Relaxed structures: Ti3In

In Ti3In, a fraction x of the Ti atoms was replaced by Ta. Every composition used one cell of 8 atoms with 6 of these sites, and the atoms and the lattice relaxed.

Ti3In (P4/mmm), relaxed in r2SCAN (our DFT code):
{"group": "P4/mmm", "cell": {"a": 3.283, "c": 6.729}, "sites": [["In", "1b", 0, 0, 0.5], ["Ti", "1a", 0, 0, 0], ["Ti", "2h", 0.5, 0.5, 0.2325]]}

Ti3In (P4/mmm), relaxed in SG4 (VASP):
{"group": "P4/mmm", "cell": {"a": 3.307, "c": 6.462}, "sites": [["In", "1b", 0, 0, 0.5], ["Ti", "1a", 0, 0, 0], ["Ti", "2h", 0.5, 0.5, 0.2291]]}

Ti3In (P4/mmm), relaxed in r2SCAN+rVV10+SOC (our DFT code):
{"group": "P4/mmm", "cell": {"a": 3.275, "c": 6.696}, "sites": [["In", "1b", 0, 0, 0.5], ["Ti", "1a", 0, 0, 0], ["Ti", "2h", 0.5, 0.5, 0.2331]]}

TaTi5In2 (I4/mmm), relaxed in PBEsol (our DFT code):
{"group": "I4/mmm", "cell": {"a": 4.685, "c": 12.891}, "sites": [["In", "4e", 0, 0, 0.2507], ["Ta", "2a", 0, 0, 0], ["Ti", "2b", 0, 0, 0.5], ["Ti", "8g", 0, 0.5, 0.1146]]}

TaTi5In2 (I4/mmm), relaxed in SG4 (VASP):
{"group": "I4/mmm", "cell": {"a": 4.689, "c": 12.919}, "sites": [["In", "4e", 0, 0, 0.2506], ["Ta", "2a", 0, 0, 0], ["Ti", "2b", 0, 0, 0.5], ["Ti", "8g", 0, 0.5, 0.1149]]}

TaTi5In2 (I4/mmm), relaxed in r2SCAN+rVV10+SOC (our DFT code):
{"group": "I4/mmm", "cell": {"a": 4.692, "c": 13.077}, "sites": [["In", "4e", 0, 0, 0.2503], ["Ta", "2a", 0, 0, 0], ["Ti", "2b", 0, 0, 0.5], ["Ti", "8g", 0, 0.5, 0.1156]]}

TaTi5In2 (I4/mmm), relaxed in HSE06 (our DFT code):
{"group": "I4/mmm", "cell": {"a": 4.67, "c": 13.283}, "sites": [["In", "4e", 0, 0, 0.25], ["Ta", "2a", 0, 0, 0], ["Ti", "2b", 0, 0, 0.5], ["Ti", "8g", 0, 0.5, 0.1161]]}

TaTi5In2 (I4/mmm), relaxed in HISS (our DFT code):
{"group": "I4/mmm", "cell": {"a": 4.649, "c": 13.277}, "sites": [["In", "4e", 0, 0, 0.2496], ["Ta", "2a", 0, 0, 0], ["Ti", "2b", 0, 0, 0.5], ["Ti", "8g", 0, 0.5, 0.117]]}

Ta3Ti3In2 (I4mm), relaxed in PBEsol (our DFT code):
{"group": "I4mm", "cell": {"a": 4.794, "c": 12.465}, "sites": [["In", "4b", 0, 0.5, 0.2508], ["Ta", "2a", 0, 0, 0.1193], ["Ta", "2a", 0, 0, 0.3824], ["Ta", "2a", 0, 0, 0.6056], ["Ti", "2a", 0, 0, 0.8894], ["Ti", "4b", 0, 0.5, 0.0009]]}

Ta3Ti3In2 (I4mm), relaxed in SG4 (VASP):
{"group": "I4mm", "cell": {"a": 4.797, "c": 12.501}, "sites": [["In", "4b", 0, 0.5, 0.2508], ["Ta", "2a", 0, 0, 0.1194], ["Ta", "2a", 0, 0, 0.3823], ["Ta", "2a", 0, 0, 0.6057], ["Ti", "2a", 0, 0, 0.8892], ["Ti", "4b", 0, 0.5, 0.0009]]}

Ta3Ti3In2 (I4mm), relaxed in r2SCAN+rVV10+SOC (our DFT code):
{"group": "I4mm", "cell": {"a": 4.809, "c": 12.56}, "sites": [["In", "4b", 0, 0.5, 0.2506], ["Ta", "2a", 0, 0, 0.1203], ["Ta", "2a", 0, 0, 0.3817], ["Ta", "2a", 0, 0, 0.6052], ["Ti", "2a", 0, 0, 0.8892], ["Ti", "4b", 0, 0.5, 0.0011]]}

Ta3Ti3In2 (I4mm), relaxed in HSE06 (our DFT code):
{"group": "I4mm", "cell": {"a": 4.813, "c": 12.695}, "sites": [["In", "4b", 0, 0.5, 0.2503], ["Ta", "2a", 0, 0, 0.12], ["Ta", "2a", 0, 0, 0.3819], ["Ta", "2a", 0, 0, 0.6013], ["Ti", "2a", 0, 0, 0.8931], ["Ti", "4b", 0, 0.5, 0.0015]]}

Ta3Ti3In2 (I4mm), relaxed in HISS (our DFT code):
{"group": "I4mm", "cell": {"a": 4.797, "c": 12.679}, "sites": [["In", "4b", 0, 0.5, 0.25], ["Ta", "2a", 0, 0, 0.12], ["Ta", "2a", 0, 0, 0.3819], ["Ta", "2a", 0, 0, 0.6018], ["Ti", "2a", 0, 0, 0.8923], ["Ti", "4b", 0, 0.5, 0.002]]}

Ta5TiIn2 (I4/mmm), relaxed in r2SCAN (our DFT code):
{"group": "I4/mmm", "cell": {"a": 4.826, "c": 12.731}, "sites": [["In", "4e", 0, 0, 0.2507], ["Ta", "2a", 0, 0, 0], ["Ta", "8g", 0, 0.5, 0.1145], ["Ti", "2b", 0, 0, 0.5]]}

Ta5TiIn2 (I4/mmm), relaxed in PBEsol (our DFT code):
{"group": "I4/mmm", "cell": {"a": 4.799, "c": 12.609}, "sites": [["In", "4e", 0, 0, 0.2508], ["Ta", "2a", 0, 0, 0], ["Ta", "8g", 0, 0.5, 0.1147], ["Ti", "2b", 0, 0, 0.5]]}

Ta5TiIn2 (I4/mmm), relaxed in SG4 (VASP):
{"group": "I4/mmm", "cell": {"a": 4.805, "c": 12.627}, "sites": [["In", "4e", 0, 0, 0.2507], ["Ta", "2a", 0, 0, 0], ["Ta", "8g", 0, 0.5, 0.1149], ["Ti", "2b", 0, 0, 0.5]]}

Ta5TiIn2 (I4/mmm), relaxed in r2SCAN+rVV10+SOC (our DFT code):
{"group": "I4/mmm", "cell": {"a": 4.817, "c": 12.627}, "sites": [["In", "4e", 0, 0, 0.2507], ["Ta", "2a", 0, 0, 0], ["Ta", "8g", 0, 0.5, 0.1154], ["Ti", "2b", 0, 0, 0.5]]}

Ta5TiIn2 (I4/mmm), relaxed in HSE06 (our DFT code):
{"group": "I4/mmm", "cell": {"a": 4.823, "c": 12.751}, "sites": [["In", "4e", 0, 0, 0.2506], ["Ta", "2a", 0, 0, 0], ["Ta", "8g", 0, 0.5, 0.1138], ["Ti", "2b", 0, 0, 0.5]]}

Ta5TiIn2 (I4/mmm), relaxed in HISS (our DFT code):
{"group": "I4/mmm", "cell": {"a": 4.815, "c": 12.692}, "sites": [["In", "4e", 0, 0, 0.2506], ["Ta", "2a", 0, 0, 0], ["Ta", "8g", 0, 0.5, 0.1143], ["Ti", "2b", 0, 0, 0.5]]}

Ta3In (P4/mmm), relaxed in PBEsol (our DFT code):
{"group": "P4/mmm", "cell": {"a": 3.409, "c": 6.316}, "sites": [["In", "1b", 0, 0, 0.5], ["Ta", "1a", 0, 0, 0], ["Ta", "2h", 0.5, 0.5, 0.2313]]}

Ta3In (P4/mmm), relaxed in SG4 (VASP):
{"group": "P4/mmm", "cell": {"a": 3.414, "c": 6.321}, "sites": [["In", "1b", 0, 0, 0.5], ["Ta", "1a", 0, 0, 0], ["Ta", "2h", 0.5, 0.5, 0.2316]]}

Ta3In (P4/mmm), relaxed in r2SCAN+rVV10+SOC (our DFT code):
{"group": "P4/mmm", "cell": {"a": 3.421, "c": 6.318}, "sites": [["In", "1b", 0, 0, 0.5], ["Ta", "1a", 0, 0, 0], ["Ta", "2h", 0.5, 0.5, 0.2322]]}

Ta3In (P4/mmm), relaxed in HSE06 (our DFT code):
{"group": "P4/mmm", "cell": {"a": 3.43, "c": 6.355}, "sites": [["In", "1b", 0, 0, 0.5], ["Ta", "1a", 0, 0, 0], ["Ta", "2h", 0.5, 0.5, 0.2307]]}

Ta3In (P4/mmm), relaxed in HISS (our DFT code):
{"group": "P4/mmm", "cell": {"a": 3.425, "c": 6.322}, "sites": [["In", "1b", 0, 0, 0.5], ["Ta", "1a", 0, 0, 0], ["Ta", "2h", 0.5, 0.5, 0.2319]]}
